Relaxed structures: TaNb

In TaNb, every Ta atom was replaced by Ti or W. Each began in the structure of TaNb, and the atoms and the lattice relaxed within its symmetry.

TiNb (Cmmm), relaxed in PBEsol:
{"group": "Cmmm", "cell": {"a": 3.223, "b": 4.581, "c": 4.588}, "sites": [["Nb", "2a", 0, 0, 0], ["Ti", "2c", 0, 0.5, 0.5]]}

WNb (Cmmm), held on the lattice of TaNb, relaxed in PBEsol:
{"group": "Cmmm", "cell": {"a": 3.272, "b": 4.649, "c": 4.633}, "sites": [["Nb", "2a", 0, 0, 0], ["W", "2c", 0, 0.5, 0.5]]}
